Relaxed structures: ScMn6Sn6

In ScMn6Sn6, every Mn atom was replaced by Ti, Fe or Re. Each began in the structure of ScMn6Sn6, and the atoms and the lattice relaxed within its symmetry.

ScRe6Sn6 (P6/mmm), held on the lattice of ScMn6Sn6, relaxed in PBE (VASP):
{"group": "P6/mmm", "cell": {"a": 5.407, "c": 8.949}, "sites": [["Re", "6i", 0, 0.5, 0.2467], ["Sc", "1a", 0, 0, 0], ["Sn", "2c", "1/3", "2/3", 0], ["Sn", "2d", "1/3", "2/3", 0.5], ["Sn", "2e", 0, 0, 0.3422]]}
